Relaxed structures: Cu2CdGeTe4

A uniaxial stress strained Cu2CdGeTe4 along [001]. Positive strain is tensile. The atoms and the rest of the lattice relaxed, so that the only stress is the imposed one.

Cu2CdGeTe4 (I-42m), relaxed in AM05 (VASP):
{"group": "I-42m", "cell": {"a": 6.149, "c": 11.949}, "sites": [["Cd", "2a", 0, 0, 0], ["Cu", "4d", 0, 0.5, 0.25], ["Ge", "2b", 0, 0, 0.5], ["Te", "8i", 0.2371, 0.2371, 0.6387]]}

Cu2CdGeTe4 (I-42m), relaxed in MS1 (VASP):
{"group": "I-42m", "cell": {"a": 6.143, "c": 11.977}, "sites": [["Cd", "2a", 0, 0, 0], ["Cu", "4d", 0, 0.5, 0.25], ["Ge", "2b", 0, 0, 0.5], ["Te", "8i", 0.2366, 0.2366, 0.639]]}

Cu2CdGeTe4 (I-42m), relaxed in ωB97X (VASP):
{"group": "I-42m", "cell": {"a": 6.207, "c": 12.143}, "sites": [["Cd", "2a", 0, 0, 0], ["Cu", "4d", 0, 0.5, 0.25], ["Ge", "2b", 0, 0, 0.5], ["Te", "8i", 0.233, 0.233, 0.6324]]}

Cu2CdGeTe4 (I-42m), -1.6% uniaxial strain along [001], relaxed in r2SCAN (our DFT code):
{"group": "I-42m", "cell": {"a": 6.219, "c": 11.805}, "sites": [["Cd", "2a", 0, 0, 0], ["Cu", "4d", 0, 0.5, 0.25], ["Ge", "2b", 0, 0, 0.5], ["Te", "8i", 0.2355, 0.2355, 0.638]]}

Cu2CdGeTe4 (I-42m), -1.6% uniaxial strain along [001], relaxed in PBEsol (our DFT code):
{"group": "I-42m", "cell": {"a": 6.166, "c": 11.714}, "sites": [["Cd", "2a", 0, 0, 0], ["Cu", "4d", 0, 0.5, 0.25], ["Ge", "2b", 0, 0, 0.5], ["Te", "8i", 0.2375, 0.2375, 0.6393]]}

Cu2CdGeTe4 (I-42m), -1.6% uniaxial strain along [001], relaxed in AM05 (VASP):
{"group": "I-42m", "cell": {"a": 6.186, "c": 11.758}, "sites": [["Cd", "2a", 0, 0, 0], ["Cu", "4d", 0, 0.5, 0.25], ["Ge", "2b", 0, 0, 0.5], ["Te", "8i", 0.237, 0.237, 0.6392]]}

Cu2CdGeTe4 (I-42m), -1.6% uniaxial strain along [001], relaxed in r2SCAN+D3(BJ)-ATM (our DFT code):
{"group": "I-42m", "cell": {"a": 6.191, "c": 11.744}, "sites": [["Cd", "2a", 0, 0, 0], ["Cu", "4d", 0, 0.5, 0.25], ["Ge", "2b", 0, 0, 0.5], ["Te", "8i", 0.2357, 0.2357, 0.6381]]}

Cu2CdGeTe4 (I-42m), -1.6% uniaxial strain along [001], relaxed in HSE06 (our DFT code):
{"group": "I-42m", "cell": {"a": 6.237, "c": 11.836}, "sites": [["Cd", "2a", 0, 0, 0], ["Cu", "4d", 0, 0.5, 0.25], ["Ge", "2b", 0, 0, 0.5], ["Te", "8i", 0.2338, 0.2338, 0.6359]]}

Cu2CdGeTe4 (I-42m), -0.8% uniaxial strain along [001], relaxed in r2SCAN (our DFT code):
{"group": "I-42m", "cell": {"a": 6.201, "c": 11.901}, "sites": [["Cd", "2a", 0, 0, 0], ["Cu", "4d", 0, 0.5, 0.25], ["Ge", "2b", 0, 0, 0.5], ["Te", "8i", 0.2356, 0.2356, 0.6378]]}

Cu2CdGeTe4 (I-42m), -0.8% uniaxial strain along [001], relaxed in PBEsol (our DFT code):
{"group": "I-42m", "cell": {"a": 6.147, "c": 11.81}, "sites": [["Cd", "2a", 0, 0, 0], ["Cu", "4d", 0, 0.5, 0.25], ["Ge", "2b", 0, 0, 0.5], ["Te", "8i", 0.2376, 0.2376, 0.6391]]}

Cu2CdGeTe4 (I-42m), -0.8% uniaxial strain along [001], relaxed in AM05 (VASP):
{"group": "I-42m", "cell": {"a": 6.167, "c": 11.854}, "sites": [["Cd", "2a", 0, 0, 0], ["Cu", "4d", 0, 0.5, 0.25], ["Ge", "2b", 0, 0, 0.5], ["Te", "8i", 0.237, 0.237, 0.6389]]}

Cu2CdGeTe4 (I-42m), -0.8% uniaxial strain along [001], relaxed in r2SCAN+D3(BJ)-ATM (our DFT code):
{"group": "I-42m", "cell": {"a": 6.172, "c": 11.839}, "sites": [["Cd", "2a", 0, 0, 0], ["Cu", "4d", 0, 0.5, 0.25], ["Ge", "2b", 0, 0, 0.5], ["Te", "8i", 0.2358, 0.2358, 0.6378]]}

Cu2CdGeTe4 (I-42m), -0.8% uniaxial strain along [001], relaxed in HSE06 (our DFT code):
{"group": "I-42m", "cell": {"a": 6.219, "c": 11.932}, "sites": [["Cd", "2a", 0, 0, 0], ["Cu", "4d", 0, 0.5, 0.25], ["Ge", "2b", 0, 0, 0.5], ["Te", "8i", 0.2339, 0.2339, 0.6357]]}

Cu2CdGeTe4 (I-42m), +0.8% uniaxial strain along [001], relaxed in r2SCAN (our DFT code):
{"group": "I-42m", "cell": {"a": 6.164, "c": 12.093}, "sites": [["Cd", "2a", 0, 0, 0], ["Cu", "4d", 0, 0.5, 0.25], ["Ge", "2b", 0, 0, 0.5], ["Te", "8i", 0.2358, 0.2358, 0.6373]]}

Cu2CdGeTe4 (I-42m), +0.8% uniaxial strain along [001], relaxed in PBEsol (our DFT code):
{"group": "I-42m", "cell": {"a": 6.11, "c": 12.0}, "sites": [["Cd", "2a", 0, 0, 0], ["Cu", "4d", 0, 0.5, 0.25], ["Ge", "2b", 0, 0, 0.5], ["Te", "8i", 0.2378, 0.2378, 0.6387]]}

Cu2CdGeTe4 (I-42m), +0.8% uniaxial strain along [001], relaxed in AM05 (VASP):
{"group": "I-42m", "cell": {"a": 6.131, "c": 12.045}, "sites": [["Cd", "2a", 0, 0, 0], ["Cu", "4d", 0, 0.5, 0.25], ["Ge", "2b", 0, 0, 0.5], ["Te", "8i", 0.2372, 0.2372, 0.6385]]}

Cu2CdGeTe4 (I-42m), +0.8% uniaxial strain along [001], relaxed in r2SCAN+D3(BJ)-ATM (our DFT code):
{"group": "I-42m", "cell": {"a": 6.135, "c": 12.03}, "sites": [["Cd", "2a", 0, 0, 0], ["Cu", "4d", 0, 0.5, 0.25], ["Ge", "2b", 0, 0, 0.5], ["Te", "8i", 0.236, 0.236, 0.6374]]}

Cu2CdGeTe4 (I-42m), +0.8% uniaxial strain along [001], relaxed in HSE06 (our DFT code):
{"group": "I-42m", "cell": {"a": 6.183, "c": 12.124}, "sites": [["Cd", "2a", 0, 0, 0], ["Cu", "4d", 0, 0.5, 0.25], ["Ge", "2b", 0, 0, 0.5], ["Te", "8i", 0.2341, 0.2341, 0.6351]]}

Cu2CdGeTe4 (I-42m), +1.6% uniaxial strain along [001], relaxed in r2SCAN (our DFT code):
{"group": "I-42m", "cell": {"a": 6.146, "c": 12.189}, "sites": [["Cd", "2a", 0, 0, 0], ["Cu", "4d", 0, 0.5, 0.25], ["Ge", "2b", 0, 0, 0.5], ["Te", "8i", 0.2359, 0.2359, 0.6371]]}

Cu2CdGeTe4 (I-42m), +1.6% uniaxial strain along [001], relaxed in PBEsol (our DFT code):
{"group": "I-42m", "cell": {"a": 6.091, "c": 12.095}, "sites": [["Cd", "2a", 0, 0, 0], ["Cu", "4d", 0, 0.5, 0.25], ["Ge", "2b", 0, 0, 0.5], ["Te", "8i", 0.2379, 0.2379, 0.6385]]}

Cu2CdGeTe4 (I-42m), +1.6% uniaxial strain along [001], relaxed in AM05 (VASP):
{"group": "I-42m", "cell": {"a": 6.113, "c": 12.141}, "sites": [["Cd", "2a", 0, 0, 0], ["Cu", "4d", 0, 0.5, 0.25], ["Ge", "2b", 0, 0, 0.5], ["Te", "8i", 0.2373, 0.2373, 0.6383]]}

Cu2CdGeTe4 (I-42m), +1.6% uniaxial strain along [001], relaxed in r2SCAN+D3(BJ)-ATM (our DFT code):
{"group": "I-42m", "cell": {"a": 6.117, "c": 12.126}, "sites": [["Cd", "2a", 0, 0, 0], ["Cu", "4d", 0, 0.5, 0.25], ["Ge", "2b", 0, 0, 0.5], ["Te", "8i", 0.2361, 0.2361, 0.6372]]}

Cu2CdGeTe4 (I-42m), +1.6% uniaxial strain along [001], relaxed in MS1 (VASP):
{"group": "I-42m", "cell": {"a": 6.109, "c": 12.166}, "sites": [["Cd", "2a", 0, 0, 0], ["Cu", "4d", 0, 0.5, 0.25], ["Ge", "2b", 0, 0, 0.5], ["Te", "8i", 0.2369, 0.2369, 0.6386]]}

Cu2CdGeTe4 (I-42m), +1.6% uniaxial strain along [001], relaxed in HSE06 (our DFT code):
{"group": "I-42m", "cell": {"a": 6.166, "c": 12.22}, "sites": [["Cd", "2a", 0, 0, 0], ["Cu", "4d", 0, 0.5, 0.25], ["Ge", "2b", 0, 0, 0.5], ["Te", "8i", 0.2342, 0.2342, 0.6348]]}

Cu2CdGeTe4 (I-42m), +1.6% uniaxial strain along [001], relaxed in ωB97X (VASP):
{"group": "I-42m", "cell": {"a": 6.167, "c": 12.344}, "sites": [["Cd", "2a", 0, 0, 0], ["Cu", "4d", 0, 0.5, 0.25], ["Ge", "2b", 0, 0, 0.5], ["Te", "8i", 0.2332, 0.2332, 0.6318]]}

Cu2CdGeTe4 (I-42m), +1.6% uniaxial strain along [001], relaxed in LDA (CP2K):
{"group": "I-42m", "cell": {"a": 6.061, "c": 12.08}, "sites": [["Cd", "2a", 0, 0, 0], ["Cu", "4d", 0, 0.5, 0.25], ["Ge", "2b", 0, 0, 0.5], ["Te", "8i", 0.2376, 0.2376, 0.6379]]}

Cu2CdGeTe4 (I-42m), +1.6% uniaxial strain along [001], other dimensions held, relaxed in r2SCAN (our DFT code):
{"group": "I-42m", "cell": {"a": 6.182, "c": 12.189}, "sites": [["Cd", "2a", 0, 0, 0], ["Cu", "4d", 0, 0.5, 0.25], ["Ge", "2b", 0, 0, 0.5], ["Te", "8i", 0.2357, 0.2357, 0.6371]]}

Cu2CdGeTe4 (I-42m), +1.6% uniaxial strain along [001], other dimensions held, relaxed in PBEsol (our DFT code):
{"group": "I-42m", "cell": {"a": 6.128, "c": 12.095}, "sites": [["Cd", "2a", 0, 0, 0], ["Cu", "4d", 0, 0.5, 0.25], ["Ge", "2b", 0, 0, 0.5], ["Te", "8i", 0.2377, 0.2377, 0.6386]]}

Cu2CdGeTe4 (I-42m), +1.6% uniaxial strain along [001], other dimensions held, relaxed in AM05 (VASP):
{"group": "I-42m", "cell": {"a": 6.149, "c": 12.141}, "sites": [["Cd", "2a", 0, 0, 0], ["Cu", "4d", 0, 0.5, 0.25], ["Ge", "2b", 0, 0, 0.5], ["Te", "8i", 0.2372, 0.2372, 0.6383]]}

Cu2CdGeTe4 (I-42m), +1.6% uniaxial strain along [001], other dimensions held, relaxed in r2SCAN+D3(BJ)-ATM (our DFT code):
{"group": "I-42m", "cell": {"a": 6.153, "c": 12.126}, "sites": [["Cd", "2a", 0, 0, 0], ["Cu", "4d", 0, 0.5, 0.25], ["Ge", "2b", 0, 0, 0.5], ["Te", "8i", 0.2359, 0.2359, 0.6372]]}

Cu2CdGeTe4 (I-42m), +1.6% uniaxial strain along [001], other dimensions held, relaxed in HSE06 (our DFT code):
{"group": "I-42m", "cell": {"a": 6.201, "c": 12.22}, "sites": [["Cd", "2a", 0, 0, 0], ["Cu", "4d", 0, 0.5, 0.25], ["Ge", "2b", 0, 0, 0.5], ["Te", "8i", 0.2339, 0.2339, 0.6348]]}
